Relaxed structures: Hf3ZrO8

In Hf3ZrO8, one Zr atom in 5 was replaced by Sc or Bi. All runs used one cell of 60 atoms, in which the atoms and the lattice relaxed.

Hf3ZrO8 (I-42m), relaxed in r2SCAN:
{"group": "I-42m", "cell": {"a": 5.067, "c": 10.418}, "sites": [["Hf", "2a", 0, 0, 0], ["Hf", "4d", 0, 0.5, 0.25], ["O", "8i", 0.2487, 0.2487, 0.0985], ["O", "8i", 0.2499, 0.2499, 0.3478], ["Zr", "2b", 0, 0, 0.5]]}

Sc substituting for Zr in Hf3ZrO8 (I-42m), 1 in 5, relaxed in r2SCAN:
{"group": "I-4", "cell": {"a": 11.346, "c": 10.385}, "sites": [["Hf", "2a", 0, 0, 0], ["Hf", "2b", 0, 0, 0.5], ["Hf", "2d", 0, 0.5, 0.75], ["Hf", "8g", 0.0993, 0.7957, 0.2507], ["Hf", "8g", 0.0997, 0.3024, 0.0001], ["Hf", "8g", 0.0999, 0.3012, 0.4985], ["O", "8g", 0.0482, 0.1474, 0.1534], ["O", "8g", 0.0487, 0.6484, 0.8502], ["O", "8g", 0.0488, 0.6506, 0.6], ["O", "8g", 0.0491, 0.1515, 0.9041], ["O", "8g", 0.0497, 0.6499, 0.3526], ["O", "8g", 0.0518, 0.656, 0.099], ["O", "8g", 0.0519, 0.1496, 0.4031], ["O", "8g", 0.0525, 0.1488, 0.6522], ["O", "8g", 0.2484, 0.7511, 0.904], ["O", "8g", 0.2487, 0.2511, 0.8459], ["Sc", "2c", 0, 0.5, 0.25], ["Zr", "8g", 0.0974, 0.8003, 0.7511]]}

Sc substituting for Zr in Hf3ZrO8 (I-42m), 1 in 5, relaxed in PBEsol:
{"group": "I-4", "cell": {"a": 11.309, "c": 10.302}, "sites": [["Hf", "2a", 0, 0, 0], ["Hf", "2b", 0, 0, 0.5], ["Hf", "2d", 0, 0.5, 0.75], ["Hf", "8g", 0.0994, 0.796, 0.2507], ["Hf", "8g", 0.0998, 0.3021, 0.0004], ["Hf", "8g", 0.0999, 0.3011, 0.4985], ["O", "8g", 0.0487, 0.1478, 0.151], ["O", "8g", 0.049, 0.6503, 0.6018], ["O", "8g", 0.0491, 0.6487, 0.8519], ["O", "8g", 0.0496, 0.1512, 0.9016], ["O", "8g", 0.0497, 0.6495, 0.354], ["O", "8g", 0.0512, 0.1498, 0.4006], ["O", "8g", 0.0519, 0.6559, 0.1007], ["O", "8g", 0.0519, 0.149, 0.6499], ["O", "8g", 0.2488, 0.749, 0.6516], ["O", "8g", 0.2489, 0.7507, 0.9013], ["Sc", "2c", 0, 0.5, 0.25], ["Zr", "8g", 0.0977, 0.8003, 0.751]]}

Bi substituting for Zr in Hf3ZrO8 (I-42m), 1 in 5, spin-polarized, relaxed in r2SCAN:
{"group": "I-4", "cell": {"a": 11.367, "c": 10.471}, "sites": [["Bi", "2c", 0, 0.5, 0.25], ["Hf", "2a", 0, 0, 0], ["Hf", "2b", 0, 0, 0.5], ["Hf", "2d", 0, 0.5, 0.75], ["Hf", "8g", 0.1007, 0.3009, 0.9976], ["Hf", "8g", 0.1008, 0.2981, 0.5018], ["Hf", "8g", 0.101, 0.8022, 0.2461], ["O", "8g", 0.0474, 0.6497, 0.8472], ["O", "8g", 0.0482, 0.6494, 0.5981], ["O", "8g", 0.0485, 0.1465, 0.1529], ["O", "8g", 0.0512, 0.1499, 0.9031], ["O", "8g", 0.0521, 0.6574, 0.3547], ["O", "8g", 0.0525, 0.6568, 0.0944], ["O", "8g", 0.0529, 0.1515, 0.6521], ["O", "8g", 0.0538, 0.1477, 0.4034], ["O", "8g", 0.246, 0.7523, 0.9029], ["O", "8g", 0.2474, 0.2516, 0.8475], ["Zr", "8g", 0.0993, 0.8, 0.7508]]}

Bi substituting for Zr in Hf3ZrO8 (I-42m), 1 in 5, spin-polarized, relaxed in PBEsol:
{"group": "I-4", "cell": {"a": 11.333, "c": 10.39}, "sites": [["Bi", "2c", 0, 0.5, 0.25], ["Hf", "2a", 0, 0, 0], ["Hf", "2b", 0, 0, 0.5], ["Hf", "2d", 0, 0.5, 0.75], ["Hf", "8g", 0.1005, 0.2982, 0.5019], ["Hf", "8g", 0.1008, 0.3006, 0.9977], ["Hf", "8g", 0.1009, 0.8024, 0.2466], ["O", "8g", 0.0479, 0.6497, 0.8492], ["O", "8g", 0.0485, 0.6494, 0.6004], ["O", "8g", 0.0488, 0.147, 0.1509], ["O", "8g", 0.0509, 0.1498, 0.901], ["O", "8g", 0.0522, 0.6577, 0.3571], ["O", "8g", 0.0523, 0.1515, 0.6501], ["O", "8g", 0.0525, 0.6568, 0.0963], ["O", "8g", 0.0534, 0.1478, 0.4012], ["O", "8g", 0.2463, 0.7519, 0.9007], ["O", "8g", 0.2475, 0.2515, 0.8494], ["Zr", "8g", 0.0995, 0.7999, 0.7508]]}
